Relaxed structures: GeSi5N8

In GeSi5N8, one Si atom in 10 (site 2 of 2) was replaced by Ga, Sb or Bi. All runs used one cell of 28 atoms, in which the atoms and the lattice relaxed.

Ga substituting for Si (site 2 of 2) in GeSi5N8 (I-4), 1 in 10, spin-polarized, relaxed in LDA (VASP):
{"group": "P-4", "cell": {"a": 6.488, "c": 6.599}, "sites": [["Ga", "1c", 0.5, 0.5, 0], ["Ge", "2g", 0, 0.5, 0.2448], ["N", "4h", 0.0366, 0.2156, 0.6512], ["N", "4h", 0.0375, 0.27, 0.0871], ["N", "4h", 0.2281, 0.5323, 0.4068], ["N", "4h", 0.2609, 0.5328, 0.8348], ["Si", "1b", 0, 0, 0.5], ["Si", "4h", 0.1132, 0.7491, 0.869], ["Si", "4h", 0.2481, 0.3795, 0.623]]}

Sb substituting for Si (site 2 of 2) in GeSi5N8 (I-4), 1 in 10, spin-polarized, relaxed in LDA (VASP):
{"group": "P-4", "cell": {"a": 6.548, "c": 6.661}, "sites": [["Ge", "2g", 0, 0.5, 0.2402], ["N", "4h", 0.0403, 0.2116, 0.648], ["N", "4h", 0.0423, 0.2676, 0.0865], ["N", "4h", 0.23, 0.5328, 0.4005], ["N", "4h", 0.239, 0.5336, 0.8221], ["Sb", "1c", 0.5, 0.5, 0], ["Si", "1b", 0, 0, 0.5], ["Si", "4h", 0.1021, 0.7532, 0.866], ["Si", "4h", 0.244, 0.3772, 0.6138]]}

Bi substituting for Si (site 2 of 2) in GeSi5N8 (I-4), 1 in 10, spin-polarized, relaxed in LDA (VASP):
{"group": "P-4", "cell": {"a": 6.56, "c": 6.71}, "sites": [["Bi", "1c", 0.5, 0.5, 0], ["Ge", "2g", 0, 0.5, 0.2382], ["N", "4h", 0.043, 0.2092, 0.6474], ["N", "4h", 0.0447, 0.2673, 0.085], ["N", "4h", 0.2303, 0.5322, 0.3983], ["N", "4h", 0.2305, 0.5353, 0.8141], ["Si", "1b", 0, 0, 0.5], ["Si", "4h", 0.0983, 0.7537, 0.8642], ["Si", "4h", 0.2435, 0.3768, 0.611]]}
